Relaxed structures from a DFT study of interstitial Li in Ta3N5 (Cmcm)

They can include metastable forms and reference structures, such as a clean host or a free molecule. Learned potentials proposed many of the starting structures, and made any amorphous part.

A periodic cell (LiN50Ta30, charge +1), relaxed in r2SCAN:
81
Lattice="0 -10.2616 0 0 0 10.2984 -9.6807 -5.1308 0" pbc="T T T"
Ta -7.75 -11.627 0.573
Ta -3.867 -11.624 0.572
Ta -5.81 -6.492 0.582
Ta -1.928 -6.482 0.586
Ta -0.01 -1.351 0.587
N -7.752 -7.089 0.736
N -3.873 -7.088 0.737
N -0.003 -7.081 0.729
N -1.942 -1.951 0.73
N -5.812 -12.203 0.752
N -7.623 -9.772 1.216
N -4.001 -9.77 1.219
N -0.011 -9.763 1.194
N -5.813 -4.642 1.19
N -1.937 -4.633 1.194
N -7.748 -12.688 2.545
Ta -7.783 -8.189 2.543
Ta -3.863 -8.187 2.544
Ta -0.003 -8.232 2.544
N -5.818 -7.571 2.546
N -1.928 -7.547 2.545
Ta -5.825 -3.133 2.544
Ta -1.968 -3.101 2.543
N -3.887 -2.425 2.545
N -0.024 -2.414 2.544
Li -5.806 -10.237 2.564
N -7.609 -9.773 3.877
N -4.012 -9.771 3.876
N -0.003 -9.763 3.899
N -5.807 -4.642 3.904
N -1.931 -4.633 3.898
N -5.813 -12.204 4.336
N -7.754 -7.091 4.351
N -3.874 -7.09 4.351
N -0.005 -7.081 4.359
N -1.943 -1.951 4.357
Ta -7.754 -11.626 4.521
Ta -3.869 -11.625 4.523
Ta -5.812 -6.492 4.511
Ta -1.93 -6.482 4.506
Ta -0.012 -1.351 4.506
Ta -7.739 -8.876 5.737
Ta -3.877 -8.875 5.737
Ta -0.003 -8.882 5.74
Ta -5.808 -3.752 5.743
Ta -1.932 -3.751 5.741
N -7.74 -13.403 5.882
N -9.673 -8.281 5.876
N -5.806 -8.267 5.884
N -1.938 -8.284 5.877
N -3.872 -3.141 5.882
N -7.784 -10.726 6.344
N -3.834 -10.725 6.345
N -9.678 -5.602 6.347
N -5.814 -5.598 6.348
N -1.947 -5.601 6.347
N -5.802 -12.936 7.696
Ta -7.739 -12.264 7.697
Ta -3.853 -12.264 7.696
N -7.735 -7.831 7.696
N -3.871 -7.833 7.695
N 0 -7.818 7.695
Ta -9.666 -7.139 7.695
Ta -5.796 -7.136 7.697
Ta -1.927 -7.139 7.695
N -1.926 -2.691 7.695
N -7.772 -10.726 9.044
N -3.84 -10.725 9.044
N -9.672 -5.602 9.041
N -5.808 -5.597 9.041
N -1.941 -5.602 9.04
N -7.742 -13.404 9.509
N -9.675 -8.282 9.517
N -5.807 -8.268 9.511
N -1.94 -8.284 9.515
N -3.873 -3.142 9.511
Ta -7.743 -8.876 9.648
Ta -0.006 -8.882 9.646
Ta -1.935 -3.751 9.646
Ta -5.811 -3.75 9.645
Ta -3.879 -8.876 9.65

A periodic cell (LiN50Ta30, charge +1), relaxed in r2SCAN:
81
Lattice="0 -10.2616 0 0 0 10.2984 -9.6807 -5.1308 0" pbc="T T T"
Ta -3.877 -11.654 0.602
Ta -7.758 -11.644 0.607
Ta -9.68 -6.517 0.605
Ta -5.822 -6.529 0.603
Ta -1.934 -6.523 0.594
N -7.754 -7.112 0.749
N -0.01 -7.116 0.749
N -5.82 -12.251 0.76
N -3.879 -7.104 0.775
N -1.944 -1.991 0.751
N -7.758 -9.794 1.212
N -3.877 -9.803 1.209
N -0.009 -9.797 1.212
N -5.687 -4.673 1.244
N -2.035 -4.672 1.234
Ta -5.85 -13.347 2.565
N -7.769 -12.711 2.565
Ta -7.754 -8.263 2.561
Ta -3.886 -8.297 2.557
Ta -0.031 -8.267 2.563
N -9.679 -7.583 2.563
N -5.814 -7.577 2.556
N -1.95 -7.593 2.567
Ta -1.935 -3.096 2.561
N -3.88 -2.454 2.57
Li -3.968 -5.207 2.712
N -9.68 -14.927 3.918
N -7.748 -9.795 3.918
N -3.878 -9.798 3.929
N -5.676 -4.676 3.899
N -2.08 -4.673 3.898
N -3.883 -7.077 4.335
N -5.82 -12.254 4.373
N -7.755 -7.115 4.375
N -0.007 -7.117 4.376
N -1.941 -1.991 4.377
Ta -3.878 -11.654 4.529
Ta -7.759 -11.643 4.527
Ta -1.933 -6.527 4.547
Ta -0.001 -1.383 4.526
Ta -5.832 -6.531 4.56
Ta -7.754 -8.915 5.76
Ta -3.88 -8.919 5.76
Ta -0.004 -8.912 5.76
Ta -5.81 -3.773 5.759
Ta -1.946 -3.772 5.759
N -7.744 -13.442 5.897
N -5.808 -8.298 5.899
N -1.945 -8.299 5.898
N -3.877 -3.161 5.904
N -0.007 -3.185 5.895
N -7.747 -10.764 6.367
N -3.881 -10.755 6.373
N -5.858 -5.623 6.369
N -1.9 -5.623 6.365
N -0.018 -0.503 6.365
N -5.808 -12.994 7.716
Ta -7.739 -12.302 7.718
Ta -3.87 -12.297 7.719
N -7.751 -7.853 7.715
N 0.001 -7.852 7.713
N -3.876 -7.831 7.72
Ta -9.676 -7.168 7.716
Ta -5.809 -7.162 7.725
Ta -1.925 -7.163 7.716
N -1.943 -2.728 7.714
N -7.743 -10.764 9.062
N -3.883 -10.758 9.062
N -5.842 -5.627 9.066
N -1.919 -5.628 9.067
N -0.008 -0.504 9.06
N -7.745 -13.446 9.536
N -5.813 -8.301 9.535
N -1.942 -8.308 9.527
N -3.879 -3.171 9.529
N -0.011 -3.183 9.535
Ta -7.758 -8.911 9.664
Ta -3.879 -8.909 9.662
Ta -0.007 -8.915 9.667
Ta -5.813 -3.781 9.673
Ta -1.952 -3.774 9.666

A periodic cell (LiN100Ta60, charge +1), relaxed in r2SCAN:
161
Lattice="5.8084 -5.1308 10.2984 5.8084 -5.1308 -10.2984 13.553 5.1308 0" pbc="T T T"
Ta 15.484 -1.364 -9.68
N 13.55 -1.971 -9.539
N 5.802 -4.647 -9.074
Ta 9.676 -3.111 -7.724
Ta 13.545 -3.111 -7.724
N 11.615 -2.426 -7.724
N 15.483 -2.423 -7.724
N 5.804 -4.647 -6.373
N 9.68 -4.649 -6.375
N 13.555 -4.647 -6.373
N 15.486 0.489 -6.373
N 9.68 -1.972 -5.91
N 13.55 -1.971 -5.909
N 17.417 -1.968 -5.909
N 21.291 -1.968 -5.917
Ta 9.679 -6.495 -5.763
Ta 7.745 -1.367 -5.767
Ta 11.615 -1.376 -5.763
Ta 15.483 -1.364 -5.767
Ta 19.347 -1.364 -5.765
Ta 5.809 -3.758 -4.531
Ta 9.679 -3.758 -4.53
Ta 13.552 -3.758 -4.529
Ta 17.424 -3.76 -4.531
Ta 15.493 1.371 -4.531
N 3.873 -3.158 -4.388
N 7.743 -3.158 -4.385
N 11.615 -3.155 -4.385
N 15.488 -3.156 -4.385
N 19.366 -3.163 -4.395
N 13.552 1.982 -4.391
N 9.681 -5.612 -3.927
N 13.554 -5.612 -3.925
N 7.745 -0.482 -3.921
N 11.617 -0.477 -3.92
N 15.488 -0.478 -3.922
N 19.358 -0.482 -3.925
N 11.613 -7.839 -2.582
Ta 9.684 -7.145 -2.572
Ta 13.556 -7.149 -2.577
N 5.805 -2.707 -2.566
N 9.679 -2.7 -2.571
N 13.553 -2.7 -2.573
N 17.427 -2.693 -2.575
N 21.299 -2.707 -2.582
Ta 3.875 -2.015 -2.576
Ta 7.748 -2.019 -2.572
Ta 11.62 -2.017 -2.57
Ta 15.49 -2.014 -2.579
Ta 19.368 -2.016 -2.582
N 11.618 2.439 -2.573
N 15.49 2.423 -2.566
Ta 13.56 3.115 -2.567
N 9.686 -5.613 -1.226
N 13.555 -5.613 -1.228
N 17.427 -5.608 -1.229
N 21.298 -5.609 -1.227
N 3.874 -0.482 -1.223
N 7.748 -0.482 -1.225
N 11.618 -0.48 -1.225
N 15.457 -0.474 -1.223
N 19.4 -0.477 -1.225
N 9.681 -8.288 -0.761
N 13.551 -8.288 -0.764
N 3.873 -3.152 -0.76
N 7.74 -3.165 -0.752
N 11.619 -3.16 -0.76
N 15.494 -3.151 -0.757
N 19.361 -3.149 -0.758
N 9.679 1.975 -0.764
N 13.557 1.968 -0.754
Ta 11.616 -8.889 -0.619
Ta 5.803 -3.758 -0.618
Ta 9.681 -3.761 -0.619
Ta 13.551 -3.763 -0.621
Ta 17.426 -3.764 -0.625
Ta 21.301 -3.76 -0.619
Ta 7.742 1.372 -0.621
Ta 11.615 1.371 -0.619
Ta 15.495 1.375 -0.618
Ta 9.686 -6.497 0.62
Ta 13.554 -6.498 0.618
Ta 17.424 -6.507 0.614
Ta 3.873 -1.364 0.614
Ta 7.758 -1.364 0.614
Ta 11.619 -1.364 0.618
Ta 15.482 -1.376 0.601
Ta 19.372 -1.375 0.6
Ta 13.539 3.768 0.616
N 11.619 -7.101 0.76
N 15.488 -7.103 0.76
N 5.814 -1.969 0.766
N 9.686 -1.97 0.759
N 13.554 -1.962 0.761
N 21.3 -1.961 0.762
N 17.427 -1.948 0.782
N 11.609 3.163 0.759
N 15.483 3.163 0.767
N 5.684 -4.652 1.249
N 9.686 -4.646 1.225
N 13.555 -4.645 1.223
N 17.424 -4.65 1.216
N 21.293 -4.642 1.223
N 3.869 0.482 1.226
N 7.745 0.484 1.224
N 11.61 0.487 1.224
N 15.609 0.479 1.249
Ta 11.614 -8.241 2.574
N 9.682 -7.558 2.574
N 13.553 -7.558 2.574
Ta 5.832 -3.064 2.575
Ta 9.694 -3.113 2.574
Ta 13.557 -3.113 2.574
Ta 17.424 -3.144 2.573
Ta 21.294 -3.109 2.574
N 3.872 -2.449 2.574
N 7.762 -2.43 2.574
N 11.624 -2.427 2.574
N 15.496 -2.431 2.574
N 19.36 -2.429 2.574
Li 17.429 0.012 2.594
Ta 11.597 2.02 2.574
Ta 15.46 2.066 2.573
N 13.536 2.701 2.574
N 5.678 -4.653 3.901
N 9.687 -4.646 3.924
N 13.556 -4.645 3.926
N 17.426 -4.649 3.933
N 11.612 0.487 3.924
N 15.617 0.479 3.9
N 11.618 -7.101 4.389
N 5.813 -1.969 4.383
N 9.686 -1.969 4.39
N 13.554 -1.961 4.387
N 21.3 -1.96 4.386
N 17.427 -1.948 4.365
Ta 9.686 -6.496 4.53
Ta 7.757 -1.364 4.536
Ta 11.618 -1.364 4.532
Ta 15.481 -1.377 4.55
Ta 19.372 -1.377 4.551
Ta 5.803 -3.757 5.767
Ta 9.681 -3.762 5.768
Ta 13.552 -3.763 5.769
Ta 17.427 -3.764 5.773
Ta 15.496 1.375 5.766
N 3.873 -3.152 5.91
N 7.74 -3.165 5.901
N 11.619 -3.16 5.909
N 15.495 -3.15 5.906
N 9.684 -5.613 6.376
N 11.616 -0.48 6.374
N 15.454 -0.474 6.372
N 19.402 -0.476 6.374
N 9.678 -2.7 7.721
N 13.553 -2.7 7.723
Ta 11.62 -2.017 7.72
Ta 15.489 -2.014 7.729
N 19.359 -0.482 9.074
N 11.615 -3.156 9.535
Ta 9.677 -3.758 9.678

A periodic cell (LiN50Ta30, charge +1), relaxed in HSE06:
81
Lattice="0 -10.2616 0 0 0 10.2984 -9.6807 -5.1308 0" pbc="T T T"
Ta -7.749 -11.63 0.572
Ta -3.866 -11.627 0.571
Ta -5.809 -6.496 0.581
Ta -1.927 -6.485 0.584
Ta -0.009 -1.354 0.586
N -7.752 -7.098 0.741
N -3.872 -7.098 0.742
N -0.002 -7.091 0.734
N -1.942 -1.961 0.735
N -5.811 -12.213 0.757
N -7.624 -9.775 1.208
N -4.002 -9.772 1.211
N -0.012 -9.765 1.185
N -5.814 -4.645 1.182
N -1.938 -4.636 1.186
N -7.746 -12.694 2.544
Ta -7.782 -8.197 2.543
Ta -3.861 -8.195 2.544
Ta -0.001 -8.24 2.544
N -5.815 -7.576 2.545
N -1.926 -7.552 2.544
Ta -5.823 -3.142 2.544
Ta -1.966 -3.11 2.543
N -3.884 -2.43 2.544
N -0.021 -2.419 2.543
Li -5.806 -10.237 2.564
N -7.61 -9.775 3.885
N -4.013 -9.774 3.884
N -0.003 -9.765 3.907
N -5.807 -4.644 3.912
N -1.932 -4.636 3.906
N -5.812 -12.214 4.332
N -7.753 -7.1 4.347
N -3.873 -7.099 4.347
N -0.004 -7.091 4.354
N -1.943 -1.961 4.352
Ta -7.752 -11.63 4.523
Ta -3.868 -11.628 4.524
Ta -5.811 -6.495 4.513
Ta -1.929 -6.485 4.508
Ta -0.011 -1.354 4.507
Ta -7.74 -8.873 5.736
Ta -3.878 -8.872 5.736
Ta -0.004 -8.879 5.739
Ta -5.809 -3.749 5.742
Ta -1.933 -3.748 5.739
N -7.741 -13.393 5.886
N -9.675 -8.271 5.88
N -5.808 -8.257 5.888
N -1.94 -8.274 5.881
N -3.873 -3.132 5.886
N -7.783 -10.724 6.336
N -3.834 -10.722 6.337
N -9.677 -5.599 6.339
N -5.813 -5.596 6.34
N -1.947 -5.599 6.34
N -5.805 -12.931 7.697
Ta -7.74 -12.256 7.697
Ta -3.854 -12.255 7.696
N -7.738 -7.826 7.697
N -3.874 -7.828 7.696
N -0.002 -7.813 7.695
Ta -9.667 -7.13 7.695
Ta -5.797 -7.127 7.697
Ta -1.928 -7.13 7.695
N -1.929 -2.686 7.696
N -9.671 -5.6 9.049
N -5.807 -5.595 9.05
N -1.94 -5.599 9.048
N -7.771 -10.724 9.052
N -3.839 -10.723 9.052
N -7.742 -13.395 9.504
N -9.676 -8.272 9.512
N -5.808 -8.259 9.506
N -1.94 -8.274 9.51
N -3.874 -3.132 9.506
Ta -7.744 -8.872 9.65
Ta -0.007 -8.879 9.647
Ta -5.811 -3.747 9.646
Ta -1.936 -3.748 9.647
Ta -3.88 -8.873 9.651

A periodic cell (LiN50Ta30, net moment 1 μB), relaxed in HSE06:
81
Lattice="0 -10.2616 0 0 0 10.2984 -9.6807 -5.1308 0" pbc="T T T"
Ta -7.749 -11.63 0.568
Ta -3.861 -11.629 0.567
Ta -5.808 -6.506 0.581
Ta -1.927 -6.49 0.584
Ta -0.005 -1.357 0.588
N -9.676 -12.219 0.74
N -7.755 -7.097 0.74
N -3.866 -7.095 0.746
N -1.946 -1.964 0.731
N -5.811 -12.205 0.762
N -7.623 -9.772 1.212
N -4.002 -9.773 1.212
N -0.006 -9.767 1.185
N -5.816 -4.644 1.182
N -1.937 -4.636 1.188
Ta -9.678 -13.368 2.544
N -7.741 -12.69 2.546
Ta -7.782 -8.19 2.541
Ta -3.862 -8.187 2.545
N -5.81 -7.568 2.548
N -1.919 -7.554 2.545
Ta -5.818 -3.139 2.544
Ta -1.96 -3.106 2.546
N -3.883 -2.427 2.543
N -0.023 -2.421 2.545
Li -5.809 -10.253 2.562
N -7.613 -9.774 3.879
N -4.014 -9.774 3.881
N -0.004 -9.767 3.906
N -5.816 -4.644 3.914
N -1.942 -4.634 3.906
N -5.812 -12.209 4.332
N -3.865 -7.095 4.348
N -9.677 -12.219 4.351
N -7.754 -7.099 4.351
N -1.945 -1.962 4.359
Ta -7.747 -11.632 4.525
Ta -3.862 -11.628 4.525
Ta -5.81 -6.503 4.511
Ta -1.928 -6.488 4.508
Ta -0.006 -1.357 4.508
Ta -7.738 -8.865 5.733
Ta -3.879 -8.864 5.742
Ta -0.012 -8.878 5.741
Ta -5.814 -3.751 5.743
Ta -1.936 -3.747 5.741
N -7.738 -13.392 5.879
N -5.812 -8.255 5.882
N -1.935 -8.273 5.867
N -3.878 -3.129 5.885
N -0.002 -3.145 5.881
N -7.777 -10.721 6.335
N -3.832 -10.719 6.336
N -9.675 -5.602 6.34
N -5.802 -5.598 6.343
N -1.939 -5.603 6.34
N -9.676 -12.953 7.696
N -5.809 -12.93 7.696
Ta -7.747 -12.258 7.693
Ta -3.862 -12.259 7.698
N -7.745 -7.83 7.693
N -3.874 -7.83 7.694
Ta -9.67 -7.14 7.694
Ta -5.797 -7.139 7.697
Ta -1.931 -7.138 7.697
N -1.939 -2.692 7.694
N -9.678 -5.603 9.047
N -5.809 -5.598 9.048
N -1.94 -5.602 9.048
N -7.773 -10.72 9.052
N -3.837 -10.719 9.052
N -7.738 -13.392 9.512
N -5.81 -8.253 9.509
N -1.936 -8.273 9.522
N -3.88 -3.132 9.503
N -0.002 -3.144 9.508
Ta -7.74 -8.863 9.646
Ta -3.882 -8.862 9.65
Ta -0.013 -8.878 9.641
Ta -5.817 -3.75 9.649
Ta -1.935 -3.744 9.652

A periodic cell (LiN50Ta30, charge +1), relaxed in DD-RSH-CAM:
81
Lattice="0 -10.2616 0 0 0 10.2984 -9.6807 -5.1308 0" pbc="T T T"
Ta -7.749 -11.63 0.573
Ta -3.866 -11.627 0.572
Ta -5.809 -6.496 0.582
Ta -1.926 -6.486 0.585
Ta -0.009 -1.354 0.587
N -7.752 -7.099 0.743
N -3.872 -7.099 0.744
N -0.002 -7.092 0.735
N -1.942 -1.962 0.736
N -5.811 -12.214 0.759
N -7.624 -9.776 1.208
N -4.002 -9.773 1.21
N -0.012 -9.766 1.185
N -5.814 -4.646 1.181
N -1.938 -4.637 1.186
N -7.746 -12.696 2.544
Ta -7.782 -8.2 2.543
Ta -3.862 -8.198 2.544
Ta -0.002 -8.243 2.544
N -5.815 -7.578 2.545
N -1.926 -7.554 2.544
Ta -5.824 -3.145 2.544
Ta -1.967 -3.112 2.543
N -3.885 -2.433 2.544
N -0.021 -2.422 2.543
Li -5.806 -10.237 2.564
N -7.609 -9.776 3.885
N -4.013 -9.774 3.884
N -0.003 -9.766 3.907
N -5.807 -4.645 3.913
N -1.932 -4.636 3.906
N -5.812 -12.215 4.33
N -7.753 -7.101 4.345
N -3.873 -7.1 4.345
N -0.004 -7.092 4.353
N -1.943 -1.962 4.351
Ta -7.752 -11.63 4.522
Ta -3.868 -11.628 4.523
Ta -5.811 -6.495 4.512
Ta -1.929 -6.485 4.507
Ta -0.011 -1.354 4.506
Ta -7.74 -8.873 5.737
Ta -3.878 -8.872 5.737
Ta -0.005 -8.878 5.74
Ta -5.81 -3.749 5.742
Ta -1.933 -3.748 5.74
N -7.74 -13.392 5.888
N -9.674 -8.27 5.882
N -5.808 -8.256 5.89
N -1.939 -8.273 5.883
N -3.873 -3.131 5.888
N -7.783 -10.723 6.335
N -3.834 -10.721 6.336
N -9.678 -5.599 6.338
N -5.814 -5.595 6.34
N -1.947 -5.598 6.339
N -5.804 -12.929 7.697
Ta -7.74 -12.253 7.697
Ta -3.854 -12.253 7.696
N -7.737 -7.824 7.697
N -3.874 -7.826 7.696
N -0.002 -7.811 7.695
Ta -9.667 -7.127 7.695
Ta -5.797 -7.125 7.697
Ta -1.928 -7.128 7.695
N -1.929 -2.684 7.696
N -9.671 -5.599 9.049
N -5.806 -5.594 9.05
N -1.94 -5.599 9.048
N -7.771 -10.723 9.053
N -3.839 -10.722 9.052
N -7.742 -13.394 9.503
N -9.676 -8.271 9.511
N -5.808 -8.258 9.505
N -1.94 -8.273 9.509
N -3.874 -3.131 9.505
Ta -7.745 -8.872 9.649
Ta -0.007 -8.878 9.646
Ta -5.812 -3.747 9.645
Ta -1.936 -3.748 9.646
Ta -3.88 -8.872 9.65

A periodic cell (LiN50Ta30, net moment 1 μB), relaxed in DD-RSH-CAM:
81
Lattice="0 -10.2616 0 0 0 10.2984 -9.6807 -5.1308 0" pbc="T T T"
Ta -7.749 -11.631 0.569
Ta -3.861 -11.629 0.568
Ta -5.808 -6.506 0.582
Ta -1.927 -6.49 0.585
Ta -0.005 -1.357 0.589
N -9.676 -12.22 0.741
N -7.755 -7.098 0.741
N -3.866 -7.095 0.747
N -1.946 -1.965 0.732
N -5.811 -12.205 0.763
N -7.623 -9.773 1.212
N -4.002 -9.774 1.213
N -0.006 -9.768 1.185
N -5.816 -4.645 1.181
N -1.937 -4.637 1.187
Ta -9.679 -13.371 2.544
N -7.741 -12.693 2.546
Ta -7.782 -8.192 2.541
Ta -3.862 -8.189 2.545
N -5.81 -7.57 2.548
N -1.919 -7.556 2.545
Ta -5.819 -3.141 2.544
Ta -1.96 -3.109 2.546
N -3.883 -2.429 2.543
N -0.023 -2.424 2.545
Li -5.809 -10.253 2.562
N -7.613 -9.776 3.879
N -4.014 -9.775 3.88
N -0.004 -9.768 3.907
N -5.816 -4.645 3.915
N -1.942 -4.635 3.907
N -9.677 -12.22 4.349
N -5.812 -12.21 4.331
N -7.754 -7.1 4.349
N -3.865 -7.096 4.346
N -1.945 -1.963 4.357
Ta -7.747 -11.633 4.524
Ta -3.861 -11.629 4.523
Ta -5.81 -6.503 4.511
Ta -1.927 -6.489 4.507
Ta -0.006 -1.358 4.507
Ta -7.738 -8.865 5.733
Ta -3.88 -8.864 5.743
Ta -0.012 -8.878 5.742
Ta -5.814 -3.751 5.744
Ta -1.936 -3.747 5.742
N -7.738 -13.391 5.881
N -5.812 -8.254 5.883
N -1.935 -8.272 5.869
N -3.878 -3.128 5.886
N -0.002 -3.144 5.883
N -7.778 -10.72 6.334
N -3.832 -10.718 6.335
N -9.675 -5.601 6.34
N -5.803 -5.597 6.342
N -1.939 -5.602 6.34
N -9.676 -12.951 7.696
N -5.809 -12.927 7.697
Ta -7.747 -12.255 7.694
Ta -3.862 -12.257 7.698
N -7.745 -7.828 7.693
N -3.874 -7.828 7.695
Ta -9.67 -7.137 7.695
Ta -5.797 -7.136 7.697
Ta -1.931 -7.135 7.697
N -1.939 -2.69 7.694
N -9.678 -5.601 9.048
N -5.809 -5.597 9.048
N -1.94 -5.601 9.049
N -7.773 -10.719 9.053
N -3.837 -10.718 9.053
N -7.738 -13.391 9.511
N -5.81 -8.252 9.507
N -1.936 -8.271 9.521
N -3.88 -3.131 9.501
N -0.002 -3.143 9.506
Ta -7.741 -8.863 9.645
Ta -3.882 -8.862 9.649
Ta -0.013 -8.878 9.64
Ta -5.817 -3.749 9.648
Ta -1.935 -3.743 9.651
